Relaxed structures from a DFT study of Pd on Ge's site in GeSi (F-43m)

They can include metastable forms and reference structures, such as a clean host or a free molecule. Learned potentials proposed many of the starting structures, and made any amorphous part.

A periodic cell (Ge63PdSi64), relaxed in r2SCAN:
128
Lattice="-11.0936 0 11.0936 0 11.0936 11.0936 -11.0936 11.0936 0" pbc="T T T"
Pd -11.114 11.08 0.032
Ge -8.316 5.546 2.772
Si -4.155 4.157 4.154
Si -6.93 6.937 4.155
Si -9.709 9.709 4.154
Si -12.477 12.473 4.15
Ge -5.551 0.001 5.55
Ge -8.318 2.773 5.543
Ge -2.77 2.769 5.54
Ge -5.544 5.545 5.54
Ge -0.004 5.547 5.548
Ge -8.32 8.319 5.542
Ge -11.094 11.091 5.545
Ge -5.545 11.092 5.548
Ge -8.321 13.865 5.544
Ge -11.088 5.543 5.55
Si -6.931 4.16 6.93
Si -9.705 6.934 6.934
Si -4.159 6.935 6.928
Si -12.482 9.707 6.933
Si -6.931 9.704 6.929
Si -15.253 12.48 6.93
Si -9.705 12.476 6.932
Si -12.481 15.251 6.931
Ge -11.09 2.764 8.325
Ge -5.547 2.772 8.318
Ge -13.867 5.545 8.322
Ge -8.318 5.545 8.319
Ge -2.776 5.546 8.315
Ge -16.647 8.32 8.325
Ge -11.094 8.322 8.318
Ge -5.542 8.321 8.318
Ge -0.001 8.329 8.332
Ge -13.868 11.095 8.319
Ge -8.316 11.09 8.317
Ge -11.092 13.864 8.316
Ge -5.542 13.864 8.321
Ge -8.324 16.636 8.323
Si -9.708 4.159 9.709
Si -12.48 6.936 9.706
Si -6.933 6.935 9.704
Si -15.255 9.709 9.705
Si -9.704 9.706 9.704
Si -4.15 9.707 9.707
Si -18.032 12.477 9.706
Si -12.479 12.48 9.705
Si -6.93 12.475 9.705
Si -9.71 15.249 9.709
Si -15.254 15.252 9.704
Si -12.482 18.024 9.706
Ge -5.55 5.543 11.088
Ge -11.092 5.552 11.093
Ge -13.868 8.323 11.092
Ge -8.317 8.322 11.093
Ge -16.643 11.093 11.093
Ge -11.092 11.092 11.091
Ge -5.542 11.09 11.092
Ge -19.423 13.855 11.095
Ge -13.868 13.864 11.092
Ge -8.316 13.864 11.09
Ge -11.094 16.641 11.094
Ge -5.549 16.639 11.095
Ge -13.861 19.412 11.097
Ge -8.344 19.432 11.089
Si -20.834 12.453 12.447
Si -12.473 4.152 12.473
Si -15.252 6.932 12.475
Si -9.705 6.937 12.48
Si -18.037 9.711 12.477
Si -12.479 9.707 12.479
Si -6.932 9.708 12.481
Si -15.253 12.477 12.48
Si -9.706 12.48 12.477
Si -4.149 12.47 12.477
Si -12.478 15.249 12.477
Si -18.03 15.25 12.486
Si -6.932 15.25 12.479
Si -15.257 18.016 12.487
Si -9.707 18.027 12.48
Si -12.458 20.801 12.465
Ge -13.862 5.542 13.858
Ge -8.32 5.547 13.868
Ge -16.642 8.322 13.857
Ge -11.092 8.323 13.868
Ge -19.429 11.1 13.853
Ge -13.868 11.09 13.867
Ge -8.32 11.095 13.866
Ge -22.179 13.857 13.857
Ge -16.642 13.862 13.867
Ge -11.093 13.865 13.866
Ge -5.54 13.862 13.86
Ge -13.866 16.632 13.867
Ge -16.641 19.409 13.867
Ge -11.096 19.41 13.867
Ge -13.857 22.171 13.859
Si -12.48 6.931 15.249
Si -15.257 9.705 15.251
Si -9.706 9.71 15.255
Si -18.028 12.48 15.253
Si -12.48 12.477 15.251
Si -6.93 12.48 15.251
Si -15.255 15.248 15.257
Si -20.797 15.257 15.256
Si -9.706 15.253 15.25
Si -18.029 18.026 15.26
Si -12.487 18.016 15.259
Si -15.26 20.789 15.26
Ge -13.865 8.32 16.635
Ge -8.325 8.32 16.646
Ge -11.095 11.093 16.641
Ge -13.864 13.861 16.644
Ge -16.641 16.636 16.642
Ge -13.868 19.409 16.643
Si -12.48 9.705 18.029
Si -15.249 12.479 18.031
Si -9.704 12.478 18.026
Si -18.027 15.251 18.029
Si -12.485 15.251 18.03
Si -20.8 18.026 18.033
Si -15.26 18.025 18.031
Si -18.035 20.796 18.034
Ge -13.846 11.096 19.428
Ge -8.339 11.088 19.429
Si -12.424 12.439 20.827
Si -15.249 15.249 20.8
Si -18.038 18.029 20.799
Si -20.86 20.846 20.838
Ge -13.844 13.842 22.18

A periodic cell (Ge63PdSi64, charge -1, atomic moments summing to 0.5 μB), relaxed in r2SCAN:
128
Lattice="-11.0936 0 11.0936 0 11.0936 11.0936 -11.0936 11.0936 0" pbc="T T T"
Ge -11.103 8.364 2.739
Ge -2.759 -0.001 2.759
Ge -2.773 5.543 2.768
Si -4.163 4.16 4.16
Si -6.938 6.936 4.158
Si -9.706 9.714 4.153
Si -12.482 12.489 4.157
Ge -5.543 0.001 5.541
Ge -5.55 5.55 5.548
Ge 0 5.55 5.548
Ge -13.864 8.324 5.539
Ge -8.326 8.324 5.546
Ge -11.096 11.097 5.543
Ge -2.775 2.776 5.551
Si -6.937 4.158 6.935
Si -9.707 6.929 6.934
Si -4.16 6.936 6.936
Si -12.48 9.71 6.932
Si -6.934 9.708 6.933
Si -15.26 12.484 6.936
Si -9.708 12.483 6.931
Si -12.484 15.26 6.936
Ge -5.558 2.769 8.33
Ge -8.331 5.534 8.329
Ge -11.095 8.319 8.32
Ge -5.548 8.323 8.324
Ge -13.87 11.095 8.32
Ge -8.321 11.097 8.32
Ge -11.095 13.871 8.32
Ge -13.864 16.649 8.329
Si -9.717 4.138 9.716
Si -12.481 6.929 9.706
Si -6.937 6.929 9.705
Si -15.258 9.709 9.709
Si -9.707 9.707 9.706
Si -4.152 9.714 9.702
Si -18.05 12.473 9.71
Si -12.483 12.483 9.706
Si -6.931 12.483 9.707
Si -15.257 15.257 9.707
Si -9.708 15.261 9.706
Si -12.473 18.051 9.703
Pd -11.058 0.014 11.067
Ge -11.098 5.54 11.096
Ge -5.545 5.552 11.097
Ge -13.869 8.319 11.093
Ge -8.321 8.319 11.094
Ge -2.737 8.366 11.1
Ge -16.651 11.094 11.094
Ge -11.096 11.094 11.093
Ge -5.541 11.097 11.093
Ge -19.448 13.832 11.117
Ge -13.869 13.87 11.095
Ge -8.321 13.871 11.092
Ge -11.094 16.653 11.091
Si -12.42 20.907 12.421
Si -12.482 4.145 12.48
Si -15.258 6.933 12.481
Si -9.709 6.929 12.48
Si -18.046 9.711 12.477
Si -12.483 9.706 12.481
Si -6.933 9.711 12.477
Si -20.865 12.433 12.479
Si -15.259 12.481 12.479
Si -9.707 12.482 12.479
Si -4.154 12.488 12.48
Si -18.034 15.248 12.474
Si -12.478 15.26 12.476
Si -6.937 15.26 12.48
Si -15.238 18.048 12.468
Si -9.708 18.051 12.471
Ge -16.648 8.326 13.861
Ge -11.095 8.319 13.868
Ge -5.541 8.325 13.862
Ge -19.424 11.113 13.862
Ge -13.87 11.096 13.867
Ge -8.321 11.095 13.868
Ge -22.171 13.867 13.871
Ge -16.643 13.872 13.867
Ge -11.095 13.87 13.867
Ge -5.551 13.868 13.864
Ge -19.412 16.637 13.867
Ge -13.862 16.656 13.86
Ge -8.33 16.65 13.86
Si -15.248 15.262 15.247
Si -18.023 18.03 15.249
Si -12.471 18.046 15.238
Si -15.248 20.808 15.247
Si -12.484 6.931 15.254
Si -15.259 9.708 15.254
Si -9.708 9.707 15.255
Si -18.025 12.482 15.254
Si -12.48 12.481 15.256
Si -6.936 12.484 15.256
Si -20.804 15.263 15.26
Si -9.709 15.259 15.253
Ge -13.866 8.324 16.642
Ge -16.642 11.099 16.641
Ge -11.095 11.093 16.645
Ge -19.413 13.871 16.636
Ge -13.868 13.871 16.641
Ge -8.33 13.865 16.645
Ge -16.639 16.642 16.638
Ge -11.098 16.645 16.638
Ge -19.41 19.413 16.639
Si -12.48 9.708 18.037
Si -15.254 12.482 18.024
Si -9.709 12.474 18.042
Si -12.475 15.247 18.032
Si -18.028 15.256 18.027
Si -20.801 18.026 18.02
Si -15.25 18.03 18.023
Si -18.021 20.801 18.02
Ge -13.86 11.111 19.419
Ge -11.114 13.832 19.443
Ge -16.637 13.87 19.411
Ge -19.412 16.646 19.411
Ge -13.868 16.636 19.41
Ge -22.162 19.42 19.409
Ge -16.64 19.413 19.411
Ge -19.42 22.161 19.417
Si -15.257 15.258 20.803
Si -18.025 18.028 20.801
Si -20.835 20.825 20.819
Si -12.465 12.421 20.857
Ge -13.862 13.857 22.166
Ge -16.642 16.642 22.184
Ge -19.42 19.426 22.158

A periodic cell (Ge26PdSi27), relaxed in HSE06:
54
Lattice="-8.3202 0 8.3202 0 8.3202 8.3202 -8.3202 8.3202 0" pbc="T T T"
Ge -8.323 5.604 2.75
Ge -2.756 0.065 2.754
Ge -2.75 5.482 2.751
Ge -8.27 11.038 2.767
Ge -5.44 8.263 2.884
Si -4.159 4.142 4.159
Si -6.917 6.913 4.196
Si -9.687 9.721 4.183
Ge -11.098 5.551 5.547
Ge -2.864 8.272 5.455
Ge -5.568 0.065 5.562
Ge -5.566 5.479 5.572
Ge -8.311 8.309 5.562
Ge -11.08 11.105 5.563
Ge -5.552 11.106 5.557
Si -6.959 4.08 6.946
Si -9.693 6.918 6.944
Si -4.189 6.917 6.917
Si -6.937 9.721 6.943
Si -9.702 12.515 6.938
Si -12.461 9.718 6.956
Pd -8.319 0.255 8.324
Ge -8.322 5.496 8.322
Ge -13.898 5.613 8.316
Ge -2.736 5.614 8.322
Ge -11.078 8.305 8.326
Ge -5.557 8.307 8.315
Ge -8.32 11.115 8.323
Ge -13.889 11.03 8.366
Si -9.604 15.381 9.635
Si -9.691 4.077 9.688
Si -12.448 6.916 9.724
Si -6.945 6.918 9.693
Si -9.702 9.719 9.701
Si -4.177 9.726 9.681
Si -12.472 12.494 9.705
Si -6.936 12.52 9.702
Si -15.153 9.501 9.83
Ge -5.544 5.551 11.094
Ge -8.326 8.306 11.079
Ge -11.083 11.109 11.087
Ge -5.562 11.105 11.077
Si -9.724 6.918 12.448
Si -12.472 9.748 12.486
Si -6.959 9.726 12.458
Si -15.252 12.498 12.494
Si -9.706 12.509 12.464
Si -12.48 15.261 12.48
Ge -8.319 5.609 13.895
Ge -8.383 11.05 13.862
Si -9.798 9.539 15.137
Si -12.495 12.502 15.258
Si -15.341 15.383 15.341
Ge -11.084 11.041 16.578

A periodic cell (Ge26PdSi27, charge -1, net moment 1 μB), relaxed in HSE06:
54
Lattice="-8.3202 0 8.3202 0 8.3202 8.3202 -8.3202 8.3202 0" pbc="T T T"
Ge -2.71 0.026 2.714
Ge -2.759 5.514 2.756
Ge -5.5 8.319 2.825
Si -4.16 4.152 4.16
Si -6.916 6.923 4.163
Si -9.683 9.719 4.159
Ge -8.311 8.307 5.548
Ge -11.096 11.077 5.549
Ge -5.61 0.025 5.605
Ge -5.558 5.513 5.565
Ge 0.001 5.574 5.574
Si -6.945 4.105 6.939
Si -9.7 6.926 6.941
Si -4.154 6.927 6.918
Si -6.931 9.712 6.935
Si -9.714 12.484 6.926
Si -12.489 9.715 6.959
Pd -8.322 0.182 8.319
Ge -8.319 5.511 8.322
Ge -11.096 8.305 8.329
Ge -5.542 8.307 8.313
Ge -8.319 11.099 8.322
Ge -11.051 13.902 8.325
Ge -13.878 11.067 8.377
Si -9.552 15.309 9.589
Si -9.701 4.104 9.695
Si -12.485 6.924 9.722
Si -6.938 6.928 9.7
Si -9.708 9.711 9.707
Si -4.149 9.72 9.68
Si -12.467 12.501 9.704
Si -6.925 12.49 9.714
Si -15.215 9.592 9.771
Ge -8.327 8.307 11.094
Ge -16.586 11.076 11.095
Ge -11.094 11.102 11.096
Ge -5.545 11.078 11.09
Ge -13.858 13.874 11.1
Ge -8.324 13.89 11.072
Si -9.725 6.926 12.479
Si -12.477 9.717 12.483
Si -6.958 9.722 12.483
Si -15.252 12.502 12.495
Si -9.706 12.506 12.467
Si -12.479 15.282 12.481
Ge -11.134 8.325 13.823
Ge -13.862 11.101 13.868
Ge -8.383 11.08 13.86
Ge -11.101 13.874 13.862
Si -9.745 9.615 15.192
Si -12.493 12.505 15.259
Si -15.395 15.309 15.386
Ge -11.089 11.072 16.574
Ge -13.902 13.899 16.631

A periodic cell (Ge26PdSi27, charge -2), relaxed in HSE06:
54
Lattice="-8.3202 0 8.3202 0 8.3202 8.3202 -8.3202 8.3202 0" pbc="T T T"
Si -6.92 6.943 4.125
Si -9.685 9.718 4.125
Si -4.161 4.164 4.158
Ge -8.315 8.313 5.53
Ge -11.114 11.049 5.533
Ge -5.547 5.559 5.551
Ge -8.323 13.849 5.56
Si -6.927 4.147 6.93
Si -9.707 6.94 6.934
Si -4.117 6.944 6.919
Si -6.922 9.706 6.927
Si -9.728 12.451 6.913
Si -12.525 9.714 6.958
Pd -8.313 0.084 8.325
Ge -8.319 5.535 8.321
Ge -11.115 8.311 8.325
Ge -5.524 8.311 8.315
Ge -8.322 11.08 8.32
Ge -11.06 13.861 8.326
Ge -5.581 13.863 8.309
Ge -13.876 11.107 8.384
Si -9.504 15.21 9.531
Si -9.713 4.146 9.71
Si -12.528 6.946 9.718
Si -6.931 6.94 9.707
Si -15.298 9.686 9.691
Si -9.717 9.704 9.716
Si -4.116 9.715 9.684
Si -12.47 12.503 9.708
Si -6.916 12.456 9.723
Ge -10.98 16.616 10.988
Ge -11.098 5.559 11.084
Ge -8.324 8.312 11.111
Ge -13.89 8.39 11.078
Ge -16.584 11.118 11.097
Ge -11.105 11.095 11.11
Ge -5.531 11.052 11.103
Ge -13.85 13.882 11.107
Ge -8.322 13.851 11.078
Si -9.725 6.942 12.511
Si -12.478 9.679 12.481
Si -6.954 9.718 12.515
Si -15.247 12.502 12.489
Si -9.704 12.498 12.478
Si -12.475 15.306 12.484
Ge -11.071 8.388 13.883
Ge -13.848 11.094 13.856
Ge -8.375 11.109 13.872
Ge -11.105 13.874 13.86
Ge -13.979 16.614 13.973
Si -9.656 9.674 15.279
Si -12.485 12.498 15.261
Si -15.46 15.208 15.425
Ge -11.077 11.099 16.578

A periodic cell (Ge26PdSi27, charge -4), relaxed in HSE06:
54
Lattice="-8.3202 0 8.3202 0 8.3202 8.3202 -8.3202 8.3202 0" pbc="T T T"
Si -6.938 6.941 4.102
Si -9.711 9.722 4.129
Si -4.158 4.183 4.151
Ge -5.555 5.571 5.546
Ge -8.322 8.312 5.527
Ge -11.071 11.115 5.556
Si -6.916 4.118 6.915
Si -9.707 6.917 6.925
Si -4.111 6.936 6.934
Si -12.495 9.72 6.916
Si -6.919 9.712 6.917
Si -9.691 12.549 6.938
Ge -8.313 5.507 8.313
Ge -11.1 8.314 8.311
Ge -5.531 8.31 8.321
Ge -8.312 11.108 8.31
Pd -8.289 16.575 8.307
Ge -13.885 11.046 8.377
Ge -11.056 13.894 8.396
Si -15.361 9.597 9.581
Si -9.636 15.368 9.633
Si -9.712 4.12 9.711
Si -12.526 6.94 9.691
Si -6.926 6.917 9.709
Si -9.704 9.716 9.708
Si -4.134 9.721 9.71
Si -12.478 12.459 9.67
Si -6.942 12.553 9.687
Ge -13.913 8.389 11.036
Ge -8.399 13.901 11.05
Ge -11.081 5.572 11.075
Ge -8.31 8.313 11.106
Ge -16.571 11.042 11.056
Ge -11.107 11.081 11.12
Ge -5.564 11.115 11.067
Ge -13.858 13.815 11.091
Ge -11.083 16.581 11.081
Si -9.696 6.936 12.524
Si -12.471 9.635 12.479
Si -6.915 9.719 12.499
Si -15.283 12.457 12.464
Si -9.655 12.455 12.486
Si -12.46 15.232 12.465
Ge -13.832 11.085 13.837
Ge -13.844 16.576 13.847
Ge -11.035 8.385 13.917
Ge -8.377 11.033 13.899
Ge -11.085 13.808 13.86
Ge -16.552 13.891 13.889
Si -12.46 12.453 15.29
Si -15.289 15.355 15.286
Si -9.57 9.577 15.377
Ge -13.891 13.893 16.549
Ge -11.051 11.034 16.572

A periodic cell (Ge26PdSi27, charge -3, net moment 1 μB), relaxed in HSE06:
54
Lattice="-8.3202 0 8.3202 0 8.3202 8.3202 -8.3202 8.3202 0" pbc="T T T"
Si -6.927 6.94 4.119
Si -9.697 9.72 4.136
Si -4.162 4.172 4.157
Ge -8.316 8.31 5.532
Ge -11.101 11.077 5.548
Ge -5.553 5.561 5.553
Si -6.927 4.136 6.929
Si -9.707 6.931 6.932
Si -4.116 6.939 6.926
Si -12.516 9.712 6.946
Si -6.923 9.708 6.925
Si -9.709 12.488 6.924
Pd -8.271 0.051 8.288
Ge -8.32 5.524 8.322
Ge -11.111 8.307 8.324
Ge -5.527 8.311 8.316
Ge -8.321 11.085 8.321
Ge -13.884 11.083 8.386
Ge -11.044 13.887 8.355
Si -9.547 15.315 9.564
Si -9.714 4.134 9.713
Si -12.531 6.942 9.711
Si -6.927 6.93 9.707
Si -15.326 9.658 9.66
Si -9.718 9.706 9.717
Si -4.127 9.716 9.697
Si -12.463 12.49 9.683
Si -6.929 12.496 9.707
Ge -11.023 16.6 11.033
Ge -11.091 5.562 11.082
Ge -8.322 8.307 11.106
Ge -13.902 8.387 11.065
Ge -16.581 11.088 11.089
Ge -11.11 11.091 11.116
Ge -5.548 11.078 11.091
Ge -13.852 13.849 11.095
Ge -8.357 13.883 11.057
Si -9.715 6.939 12.518
Si -12.474 9.656 12.481
Si -6.941 9.712 12.508
Si -15.259 12.48 12.481
Si -9.678 12.483 12.474
Si -12.463 15.274 12.468
Ge -13.84 11.083 13.849
Ge -11.057 8.384 13.901
Ge -8.377 11.076 13.885
Ge -11.092 13.845 13.858
Ge -16.605 13.861 13.878
Ge -13.91 16.586 13.908
Si -9.631 9.641 15.321
Si -12.473 12.476 15.272
Si -15.368 15.259 15.348
Ge -11.07 11.073 16.576
Ge -13.89 13.869 16.594

A periodic cell (Ge26PdSi27), relaxed in HSE06:
54
Lattice="-8.3202 0 8.3202 0 8.3202 8.3202 -8.3202 8.3202 0" pbc="T T T"
Ge -5.551 5.543 0.012
Ge -2.727 0.013 2.73
Ge -5.539 2.763 2.78
Ge -8.307 5.539 2.773
Si -6.927 6.946 4.15
Si -4.161 4.169 4.159
Si -9.697 9.713 4.158
Ge -2.783 2.762 5.538
Ge -0.017 5.538 5.545
Ge -5.545 5.555 5.545
Ge -8.316 8.316 5.545
Ge -5.593 0.012 5.59
Ge -8.323 2.777 5.553
Ge -11.09 5.548 5.552
Si -6.932 4.168 6.931
Si -9.704 6.942 6.937
Si -4.149 6.948 6.923
Si -12.485 9.711 6.943
Si -6.93 9.709 6.932
Si -9.713 12.463 6.927
Pd -8.314 0.033 8.324
Ge -11.083 2.773 8.318
Ge -5.552 2.779 8.322
Ge -8.319 5.546 8.321
Ge -2.769 5.543 8.303
Ge -11.098 8.315 8.325
Ge -5.541 8.316 8.317
Ge -8.32 11.085 8.321
Si -9.632 15.222 9.639
Si -9.709 4.168 9.708
Si -12.494 6.948 9.715
Si -6.934 6.942 9.705
Si -15.268 9.697 9.704
Si -9.71 9.708 9.709
Si -4.155 9.712 9.697
Si -12.48 12.481 9.717
Si -6.928 12.467 9.711
Ge -8.319 2.784 11.093
Ge -11.098 5.555 11.093
Ge -5.546 5.551 11.092
Ge -13.874 8.347 11.09
Ge -8.323 8.316 11.096
Ge -11.096 11.088 11.101
Si -9.716 6.946 12.488
Si -12.478 9.699 12.482
Si -6.943 9.714 12.483
Si -15.243 12.482 12.48
Si -9.712 12.481 12.484
Si -12.477 15.252 12.483
Ge -11.083 8.347 13.874
Ge -13.86 11.087 13.864
Si -12.476 12.479 15.249
Si -9.685 9.689 15.266
Si -15.33 15.221 15.318

A periodic cell (Ge26PdSi27), relaxed in DD-RSH-CAM:
54
Lattice="-8.3202 0 8.3202 0 8.3202 8.3202 -8.3202 8.3202 0" pbc="T T T"
Ge -2.748 5.479 2.749
Ge -8.326 5.61 2.746
Ge -2.756 0.066 2.754
Ge -5.439 8.263 2.885
Si -4.159 4.142 4.159
Si -6.917 6.912 4.196
Si -9.686 9.722 4.183
Ge -11.098 5.55 5.547
Ge -2.864 8.272 5.456
Ge -5.568 0.066 5.561
Ge -5.568 5.476 5.574
Ge -8.311 8.309 5.562
Ge -11.08 11.106 5.564
Ge -5.553 11.108 5.558
Si -6.96 4.075 6.947
Si -9.693 6.918 6.944
Si -4.19 6.915 6.917
Si -6.938 9.721 6.943
Si -9.702 12.518 6.938
Si -12.462 9.719 6.957
Pd -8.317 0.254 8.325
Ge -8.322 5.494 8.321
Ge -13.902 5.618 8.313
Ge -2.734 5.618 8.325
Ge -11.079 8.304 8.327
Ge -5.557 8.307 8.314
Ge -8.319 11.117 8.323
Ge -13.892 11.027 8.37
Si -9.603 15.39 9.632
Si -9.69 4.072 9.685
Si -12.448 6.915 9.724
Si -6.945 6.918 9.693
Si -9.701 9.719 9.701
Si -4.177 9.727 9.68
Si -12.472 12.494 9.702
Si -6.936 12.523 9.702
Si -15.156 9.494 9.827
Ge -5.544 5.551 11.094
Ge -8.326 8.306 11.079
Ge -16.586 11.035 11.084
Ge -11.082 11.111 11.086
Ge -5.562 11.106 11.076
Si -9.724 6.917 12.448
Si -6.96 9.728 12.459
Si -12.471 9.752 12.487
Si -15.254 12.499 12.494
Si -9.703 12.51 12.464
Si -12.48 15.262 12.481
Ge -8.317 5.614 13.898
Ge -8.389 11.046 13.865
Si -9.794 9.53 15.142
Si -12.495 12.503 15.261
Si -15.344 15.392 15.343
Ge -11.08 11.037 16.573

A periodic cell (Ge26PdSi27, charge -1, net moment 1 μB), relaxed in DD-RSH-CAM:
54
Lattice="-8.3202 0 8.3202 0 8.3202 8.3202 -8.3202 8.3202 0" pbc="T T T"
Ge -2.71 0.026 2.714
Ge -2.758 5.512 2.754
Ge -5.5 8.319 2.824
Si -4.16 4.154 4.159
Si -6.916 6.922 4.162
Si -9.682 9.72 4.158
Ge -8.311 8.306 5.548
Ge -11.096 11.077 5.549
Ge -5.611 0.025 5.605
Ge -5.56 5.512 5.567
Si -6.947 4.101 6.94
Si -9.699 6.926 6.941
Si -4.154 6.926 6.918
Si -6.931 9.713 6.935
Si -9.714 12.485 6.926
Si -12.489 9.716 6.96
Pd -8.321 0.18 8.321
Ge -8.319 5.51 8.321
Ge -11.096 8.304 8.329
Ge -5.542 8.306 8.313
Ge -8.319 11.1 8.322
Ge -11.049 13.906 8.327
Ge -13.881 11.064 8.38
Si -9.552 15.317 9.587
Si -9.7 4.1 9.694
Si -12.486 6.924 9.722
Si -6.939 6.928 9.699
Si -9.708 9.712 9.707
Si -4.149 9.721 9.679
Si -12.467 12.502 9.703
Si -6.925 12.492 9.714
Si -15.218 9.586 9.766
Ge -8.327 8.306 11.095
Ge -16.582 11.074 11.092
Ge -11.093 11.102 11.097
Ge -5.545 11.078 11.09
Ge -13.858 13.874 11.1
Ge -8.326 13.894 11.069
Si -9.725 6.926 12.479
Si -12.477 9.718 12.483
Si -6.959 9.723 12.484
Si -15.254 12.503 12.495
Si -9.704 12.506 12.467
Si -12.479 15.284 12.481
Ge -11.132 8.326 13.825
Ge -13.861 11.102 13.869
Ge -8.388 11.076 13.864
Ge -16.637 13.898 13.897
Ge -11.101 13.873 13.862
Si -9.74 9.607 15.198
Si -12.493 12.505 15.261
Si -15.396 15.317 15.387
Ge -11.085 11.068 16.569
Ge -13.906 13.904 16.629

A periodic cell (Ge26PdSi27, charge -2), relaxed in DD-RSH-CAM:
54
Lattice="-8.3202 0 8.3202 0 8.3202 8.3202 -8.3202 8.3202 0" pbc="T T T"
Si -6.92 6.944 4.123
Si -9.684 9.718 4.124
Si -4.161 4.167 4.158
Ge -8.314 8.313 5.53
Ge -11.116 11.047 5.532
Ge -5.548 5.56 5.552
Ge -8.323 13.851 5.562
Si -6.927 4.145 6.93
Si -9.707 6.94 6.935
Si -4.115 6.945 6.919
Si -6.922 9.707 6.926
Si -9.729 12.45 6.911
Si -12.527 9.713 6.959
Pd -8.313 0.079 8.326
Ge -8.319 5.533 8.321
Ge -11.115 8.31 8.326
Ge -5.524 8.311 8.315
Ge -8.321 11.081 8.32
Ge -11.057 13.863 8.326
Ge -5.584 13.866 8.307
Ge -13.878 11.106 8.388
Si -9.504 15.215 9.53
Si -9.713 4.144 9.71
Si -12.53 6.947 9.718
Si -6.931 6.941 9.706
Si -15.304 9.682 9.684
Si -9.717 9.705 9.716
Si -4.115 9.714 9.683
Si -12.469 12.504 9.707
Si -6.915 12.457 9.723
Ge -10.979 16.614 10.986
Ge -11.097 5.56 11.083
Ge -8.324 8.311 11.111
Ge -13.894 8.393 11.074
Ge -16.58 11.117 11.095
Ge -11.106 11.094 11.112
Ge -5.529 11.051 11.104
Ge -13.849 13.883 11.108
Ge -8.323 13.853 11.075
Si -9.725 6.943 12.512
Si -12.478 9.675 12.482
Si -6.954 9.718 12.516
Si -15.247 12.503 12.489
Si -9.704 12.498 12.478
Si -12.475 15.309 12.485
Ge -11.067 8.392 13.887
Ge -13.847 11.093 13.855
Ge -8.379 11.106 13.875
Ge -11.105 13.874 13.859
Ge -13.981 16.613 13.975
Si -9.649 9.668 15.286
Si -12.485 12.499 15.263
Si -15.461 15.213 15.426
Ge -11.074 11.096 16.574

A periodic cell (Ge26PdSi27, charge -4), relaxed in DD-RSH-CAM:
54
Lattice="-8.3202 0 8.3202 0 8.3202 8.3202 -8.3202 8.3202 0" pbc="T T T"
Si -4.154 4.167 4.148
Si -6.945 6.926 4.116
Si -9.719 9.721 4.148
Ge -5.546 5.552 5.543
Ge -8.328 8.302 5.537
Ge -11.111 11.076 5.574
Si -6.921 4.13 6.918
Si -9.725 6.931 6.943
Si -4.115 6.924 6.941
Si -12.546 9.711 6.947
Si -6.916 9.703 6.917
Si -9.716 12.513 6.934
Pd -8.145 0.034 8.18
Ge -8.314 5.517 8.315
Ge -11.131 8.31 8.332
Ge -5.531 8.302 8.326
Ge -8.314 11.093 8.31
Ge -13.922 11.068 8.408
Ge -11.018 13.907 8.392
Si -9.471 15.39 9.489
Si -9.71 4.122 9.707
Si -12.551 6.938 9.715
Si -6.939 6.932 9.72
Si -15.355 9.634 9.65
Si -9.712 9.714 9.708
Si -4.137 9.717 9.712
Si -12.484 12.494 9.678
Si -6.948 12.517 9.716
Ge -8.402 13.904 11.036
Ge -10.971 16.596 10.979
Ge -11.081 5.561 11.068
Ge -8.334 8.307 11.122
Ge -13.923 8.382 11.068
Ge -16.59 11.063 11.1
Ge -11.103 11.1 11.11
Ge -5.57 11.079 11.094
Ge -13.861 13.836 11.101
Si -12.39 15.259 12.396
Si -9.722 6.934 12.536
Si -12.458 9.645 12.467
Si -6.942 9.71 12.525
Si -15.27 12.465 12.485
Si -9.677 12.484 12.503
Ge -13.831 11.068 13.838
Ge -13.828 16.563 13.819
Ge -11.058 8.38 13.924
Ge -8.397 11.052 13.918
Ge -11.107 13.827 13.874
Ge -16.594 13.851 13.876
Si -15.253 15.255 15.234
Si -12.488 12.457 15.293
Si -9.609 9.604 15.357
Ge -11.076 11.046 16.577
Ge -13.896 13.857 16.59

A periodic cell (Ge26PdSi27, charge -3, net moment 1 μB), relaxed in DD-RSH-CAM:
54
Lattice="-8.3202 0 8.3202 0 8.3202 8.3202 -8.3202 8.3202 0" pbc="T T T"
Si -6.928 6.939 4.117
Si -9.698 9.72 4.137
Si -4.161 4.174 4.157
Ge -8.316 8.31 5.532
Ge -11.103 11.076 5.549
Ge -5.553 5.562 5.553
Si -6.926 4.134 6.927
Si -9.707 6.931 6.933
Si -4.114 6.938 6.927
Si -12.519 9.712 6.947
Si -6.922 9.708 6.924
Si -9.71 12.489 6.925
Pd -8.264 0.051 8.284
Ge -8.319 5.522 8.322
Ge -11.112 8.308 8.325
Ge -5.526 8.31 8.316
Ge -8.32 11.085 8.321
Ge -13.889 11.081 8.391
Ge -11.039 13.89 8.359
Si -9.54 15.323 9.557
Si -9.713 4.132 9.713
Si -12.533 6.943 9.711
Si -6.928 6.931 9.707
Si -15.331 9.654 9.658
Si -9.718 9.708 9.717
Si -4.126 9.716 9.697
Si -12.463 12.491 9.682
Si -6.931 12.497 9.708
Ge -11.019 16.599 11.028
Ge -11.09 5.564 11.08
Ge -8.323 8.307 11.108
Ge -13.906 8.389 11.063
Ge -16.58 11.086 11.088
Ge -11.11 11.091 11.117
Ge -5.548 11.078 11.091
Ge -13.852 13.848 11.095
Ge -8.362 13.886 11.054
Si -9.716 6.94 12.52
Si -12.473 9.653 12.481
Si -6.941 9.713 12.509
Si -15.26 12.48 12.481
Si -9.677 12.483 12.476
Si -12.46 15.274 12.465
Ge -13.838 11.083 13.848
Ge -11.055 8.386 13.904
Ge -8.38 11.072 13.889
Ge -11.093 13.843 13.86
Ge -16.605 13.861 13.88
Ge -13.909 16.585 13.906
Si -9.627 9.635 15.326
Si -12.474 12.476 15.275
Si -15.366 15.262 15.346
Ge -11.067 11.069 16.574
Ge -13.893 13.87 16.594
